Relaxed structures: BaGa3

Films of BaGa3 with (10-11) faces were cut to different thicknesses. Each has the bulk's composition, and bare surfaces. The in-plane lattice was held at the bulk's, and all atoms relaxed.

BaGa3 (P63/mmc), relaxed in PBEsol:
{"group": "P6_3/mmc", "cell": {"a": 7.188, "c": 4.462}, "sites": [["Ba", "2d", "1/3", "2/3", 0.75], ["Ga", "6h", 0.1295, 0.2589, 0.25]]}

The (10-11) surface of BaGa3 (P63/mmc), 3.6 Å film, relaxed in r2SCAN:
8
Lattice="7.329 0 0 -3.6645 7.7759 0 0 0 15.7526" pbc="T T F"
Ga 1.218 2.442 6.613
Ga 6.111 2.442 6.613
Ba 3.664 4.967 7.408
Ga 0 4.705 7.527
Ga 0 0.575 8.226
Ba 3.664 0.313 8.345
Ga -1.218 2.838 9.14
Ga 1.218 2.838 9.14

The (10-11) surface of BaGa3 (P63/mmc), 3.6 Å film, relaxed in PBEsol:
8
Lattice="7.1879 0 0 -3.594 7.6592 0 0 0 15.7526" pbc="T T F"
Ga 1.229 2.401 6.596
Ga 5.959 2.401 6.596
Ba 3.594 4.868 7.404
Ga 0 4.631 7.537
Ga 0 0.569 8.215
Ba 3.594 0.333 8.349
Ga -1.229 2.799 9.157
Ga 1.229 2.799 9.157

The (10-11) surface of BaGa3 (P63/mmc), 7.3 Å film, relaxed in r2SCAN:
16
Lattice="7.329 0 0 -3.6645 7.7759 0 0 0 19.3795" pbc="T T F"
Ga 1.423 2.563 6.701
Ga 5.906 2.563 6.701
Ba 3.664 4.944 7.398
Ga 0 0.777 7.929
Ga 0 4.446 7.896
Ba 3.664 0.313 8.139
Ga 1.443 2.604 9.438
Ga 5.886 2.604 9.438
Ga -1.443 5.315 9.941
Ga 1.443 5.315 9.941
Ba 3.664 7.606 11.24
Ga 0 3.473 11.483
Ga 0 7.143 11.451
Ba 3.664 2.975 11.981
Ga -1.423 5.357 12.679
Ga 1.423 5.357 12.679

The (10-11) surface of BaGa3 (P63/mmc), 7.3 Å film, relaxed in PBEsol:
16
Lattice="7.1879 0 0 -3.594 7.6592 0 0 0 19.3795" pbc="T T F"
Ga 1.327 2.484 6.635
Ga 5.861 2.484 6.635
Ba 3.594 4.824 7.398
Ga 0 4.429 7.94
Ba 3.594 0.264 8.025
Ga 0 0.662 8.093
Ga 1.485 2.543 9.381
Ga 5.703 2.543 9.381
Ga -1.485 5.258 9.999
Ga 1.485 5.258 9.999
Ga 0 7.139 11.287
Ga 0 3.372 11.44
Ba 3.594 7.537 11.354
Ba 3.594 2.977 11.981
Ga -1.327 5.317 12.744
Ga 1.327 5.317 12.744

The (10-11) surface of BaGa3 (P63/mmc), 10.9 Å film, relaxed in r2SCAN:
24
Lattice="7.329 0 0 -3.6645 7.7759 0 0 0 23.0064" pbc="T T F"
Ga 1.369 2.712 6.704
Ga 5.96 2.712 6.704
Ba 3.664 5.007 7.537
Ga 0 0.806 7.938
Ga 0 4.658 7.882
Ba 3.664 0.342 8.072
Ga 1.392 2.706 9.343
Ga 5.937 2.706 9.343
Ga -1.423 5.285 10.08
Ga 1.423 5.285 10.08
Ba 3.664 7.599 11.12
Ga 0 7.307 11.398
Ga 0 3.253 11.608
Ba 3.664 2.961 11.886
Ga -1.423 5.274 12.927
Ga 1.423 5.274 12.927
Ga 2.273 0.078 13.663
Ga 5.056 0.078 13.663
Ba 0 2.442 14.935
Ga 3.664 1.978 15.068
Ga 0 5.901 15.124
Ba 3.664 5.553 15.47
Ga 2.296 0.071 16.303
Ga 5.033 0.071 16.303

The (10-11) surface of BaGa3 (P63/mmc), 10.9 Å film, relaxed in PBEsol:
24
Lattice="7.1879 0 0 -3.594 7.6592 0 0 0 23.0064" pbc="T T F"
Ga 1.381 2.608 6.74
Ga 5.807 2.608 6.74
Ba 3.594 4.904 7.575
Ga 0 4.542 7.907
Ga 0 0.728 8.005
Ba 3.594 0.274 8.097
Ga 1.415 2.609 9.384
Ga 5.773 2.609 9.384
Ga -1.415 5.201 10.088
Ga 1.415 5.201 10.088
Ba 3.594 7.469 11.13
Ga 0 7.238 11.382
Ga 0 3.163 11.625
Ba 3.594 2.932 11.877
Ga -1.415 5.2 12.919
Ga 1.415 5.2 12.919
Ga 2.179 0.133 13.623
Ga 5.009 0.133 13.623
Ba 0 2.468 14.909
Ga 3.594 2.013 15.001
Ga 0 5.859 15.099
Ba 3.594 5.497 15.431
Ga 2.213 0.134 16.267
Ga 4.975 0.134 16.267

The (10-11) surface of BaGa3 (P63/mmc), 14.5 Å film, relaxed in r2SCAN:
32
Lattice="7.329 0 0 -3.6645 7.7759 0 0 0 26.6332" pbc="T T F"
Ga 1.337 2.676 6.636
Ga 5.992 2.676 6.636
Ba 3.664 5.003 7.492
Ga 0 4.674 7.825
Ga 0 0.745 7.928
Ba 3.664 0.349 8.014
Ga 1.357 2.724 9.269
Ga 5.972 2.724 9.269
Ga -1.414 5.353 10.064
Ga 1.414 5.353 10.064
Ba 3.664 7.656 11.179
Ga 0 7.304 11.427
Ga 0 3.361 11.547
Ba 3.664 2.939 11.842
Ga -1.423 5.318 12.916
Ga 1.423 5.318 12.916
Ga 2.242 0.105 13.718
Ga 5.087 0.105 13.718
Ba 0 2.485 14.791
Ga 3.664 2.063 15.086
Ga 0 5.895 15.207
Ba 3.664 5.543 15.454
Ga 2.251 0.071 16.57
Ga 5.078 0.071 16.57
Ga 2.308 2.699 17.365
Ga 5.021 2.699 17.365
Ba 0 5.074 18.619
Ga 3.664 4.678 18.705
Ga 3.664 0.749 18.808
Ba 0 0.421 19.142
Ga 2.327 2.748 19.998
Ga 5.002 2.748 19.998

The (10-11) surface of BaGa3 (P63/mmc), 14.5 Å film, relaxed in PBEsol:
32
Lattice="7.1879 0 0 -3.594 7.6592 0 0 0 26.6332" pbc="T T F"
Ga 1.343 2.639 6.72
Ga 5.844 2.639 6.72
Ba 3.594 4.937 7.565
Ga 0 4.61 7.93
Ba 3.594 0.322 8.084
Ga 0 0.719 8.052
Ga 1.395 2.65 9.362
Ga 5.793 2.65 9.362
Ga -1.437 5.285 10.112
Ga 1.437 5.285 10.112
Ba 3.594 7.542 11.231
Ga 0 7.247 11.415
Ga 0 3.273 11.598
Ba 3.594 2.895 11.868
Ga -1.423 5.214 12.926
Ga 1.423 5.214 12.926
Ga 2.171 0.129 13.708
Ga 5.017 0.129 13.708
Ba 0 2.447 14.765
Ga 3.594 2.069 15.036
Ga 0 5.754 15.219
Ba 3.594 5.459 15.403
Ga 2.157 0.057 16.521
Ga 5.031 0.057 16.521
Ga 2.199 2.692 17.271
Ga 4.989 2.692 17.271
Ba 0 5.02 18.549
Ga 3.594 4.623 18.581
Ga 3.594 0.732 18.703
Ba 0 0.405 19.068
Ga 2.25 2.703 19.913
Ga 4.937 2.703 19.913
